Relaxed structures: Mg2Ge

In Mg2Ge, one Mg atom in 32 was replaced by Ti, As or Ru. All runs used one cell of 48 atoms, in which the atoms and the lattice relaxed.

Ti substituting for Mg in Mg2Ge (Fm-3m), 1 in 32, spin-polarized, relaxed in r2SCAN:
{"group": "I-43m", "cell": {"a": 12.725}, "sites": [["Ge", "8c", 0.1233, 0.1233, 0.8767], ["Ge", "24g", 0.1248, 0.1248, 0.375], ["Mg", "6b", 0, 0, 0.5], ["Mg", "8c", 0.2489, 0.2489, 0.7511], ["Mg", "12d", 0, 0.25, 0.5], ["Mg", "12e", 0, 0, 0.249], ["Mg", "24g", 0.0007, 0.2504, 0.2504], ["Ti", "2a", 0, 0, 0]]}

Ti substituting for Mg in Mg2Ge (Fm-3m), 1 in 32, spin-polarized, relaxed in PBEsol (doubtful):
{"group": "I-43m", "cell": {"a": 12.695}, "sites": [["Ge", "8c", 0.1199, 0.1199, 0.8801], ["Ge", "24g", 0.1249, 0.3743, 0.6257], ["Mg", "6b", 0, 0, 0.5], ["Mg", "8c", 0.2471, 0.2471, 0.7529], ["Mg", "12d", 0, 0.25, 0.5], ["Mg", "12e", 0, 0, 0.2509], ["Mg", "24g", 0.0023, 0.2502, 0.2502], ["Ti", "2a", 0, 0, 0]]}

As substituting for Mg in Mg2Ge (Fm-3m), 1 in 32, spin-polarized, relaxed in r2SCAN:
{"group": "I-43m", "cell": {"a": 12.736}, "sites": [["As", "2a", 0, 0, 0], ["Ge", "8c", 0.1259, 0.1259, 0.8741], ["Ge", "24g", 0.1247, 0.1247, 0.3747], ["Mg", "6b", 0, 0, 0.5], ["Mg", "8c", 0.2464, 0.2464, 0.2464], ["Mg", "12d", 0, 0.25, 0.5], ["Mg", "12e", 0, 0, 0.2486], ["Mg", "24g", 0.0007, 0.2505, 0.7495]]}

As substituting for Mg in Mg2Ge (Fm-3m), 1 in 32, spin-polarized, relaxed in PBEsol:
{"group": "I-43m", "cell": {"a": 12.724}, "sites": [["As", "2a", 0, 0, 0], ["Ge", "8c", 0.1247, 0.1247, 0.8753], ["Ge", "24g", 0.1249, 0.1249, 0.375], ["Mg", "6b", 0, 0, 0.5], ["Mg", "8c", 0.2471, 0.2471, 0.2471], ["Mg", "12d", 0, 0.25, 0.5], ["Mg", "12e", 0, 0, 0.2493], ["Mg", "24g", 0.0002, 0.2503, 0.7497]]}

Ru substituting for Mg in Mg2Ge (Fm-3m), 1 in 32, spin-polarized, relaxed in r2SCAN:
{"group": "I-43m", "cell": {"a": 12.691}, "sites": [["Ge", "8c", 0.1218, 0.1218, 0.8782], ["Ge", "24g", 0.1244, 0.1244, 0.3741], ["Mg", "6b", 0, 0, 0.5], ["Mg", "8c", 0.2496, 0.2496, 0.7504], ["Mg", "12d", 0, 0.25, 0.5], ["Mg", "12e", 0, 0, 0.2422], ["Mg", "24g", 0.0004, 0.25, 0.75], ["Ru", "2a", 0, 0, 0]]}

Ru substituting for Mg in Mg2Ge (Fm-3m), 1 in 32, spin-polarized, relaxed in r2SCAN+D3(BJ):
{"group": "I-43m", "cell": {"a": 12.608}, "sites": [["Ge", "8c", 0.1219, 0.1219, 0.8781], ["Ge", "24g", 0.1244, 0.1244, 0.3741], ["Mg", "6b", 0, 0, 0.5], ["Mg", "8c", 0.2496, 0.2496, 0.7504], ["Mg", "12d", 0, 0.25, 0.5], ["Mg", "12e", 0, 0, 0.2425], ["Mg", "24g", 0.0004, 0.2501, 0.7499], ["Ru", "2a", 0, 0, 0]]}
